Relaxed structures: NiO

In NiO, every Ni atom was replaced by Mg, Zn or Cd. Each began in the structure of NiO, and the atoms and the lattice relaxed within its symmetry.

ZnO (Fm-3m), held on the lattice of NiO, relaxed in LDA (VASP):
{"group": "Fm-3m", "cell": {"a": 4.049}, "sites": [["O", "4b", 0, 0, 0.5], ["Zn", "4a", 0, 0, 0]]}
